Monoclinic MoCrSi2S2 from first principles

MoCrSi2S2 was modelled from MoCrC2Te2 (P2/m; itself made from CrSb2 by substitution) by replacing Te by S, then replacing C by Si.

How was it computed?
The geometry is from PBEsol (our DFT code, 420 eV cutoff) under symmetry constraints. Single-point runs followed with LDA (GPAW).

Computing times, on virtual CPUs of a shared Intel Xeon (Granite Rapids) server
Method | k-points | One run
PBEsol (our DFT code) | 8×12×7 | 2.8 min on 2 CPUs
LDA (GPAW) | 8×12×7 | not given
One run is the wall time to compute the 6-atom cell from scratch, at fixed geometry with those k-points, plus any analysis of its bands, orbitals and charges, which differs between methods.

The cell's proportions changed by 51% as it relaxed. A machine-learned potential finds that this structure, once disturbed, distorts and gains at least 111 meV per atom. The density of states is a broadened average over interpolated bands, and can be 20% or more from the value at the Fermi level itself. The formation energy's elemental references include the S8 molecule. Bulk MoCrSi2S2 was computed with parallel spins. At its relaxed geometry under PBEsol, the lower of two antiparallel starts ends about 20 meV per magnetic atom lower, so the moment, gap and stability given are not the ground state's.

Where are the atoms?
data_MoCrSi2S2
_symmetry_space_group_name_H-M 'P2/m'
_symmetry_Int_Tables_number 10
_cell_length_a 5.912
_cell_length_b 2.777
_cell_length_c 5.964
_cell_angle_alpha 90
_cell_angle_beta 96.16
_cell_angle_gamma 90
loop_
_atom_site_label
_atom_site_fract_x
_atom_site_fract_y
_atom_site_fract_z
Si1 0.1728 0 0.63
Cr1 0 0 0
Mo1 0.5 0.5 0.5
S1 0.2568 0.5 0.1646

What does the calculation predict?
Property | Method and value
Formation energy (eV/atom) | PBEsol gives −0.134
Spin moment per atom (μB) | PBEsol gives 0.16, LDA gives 0.11
Volume per atom (Å³) | PBEsol gives 16.22
Density of states at E_F (states/eV per atom) | PBEsol gives 0.67, LDA gives 0.76

It has no band gap in PBEsol. The hybrid HSE06 in our DFT code has no result, as its electronic state failed the program's own checks. The machine-learned potential MACE-MPA-0 has no result, as it relaxes the crystal to another structure.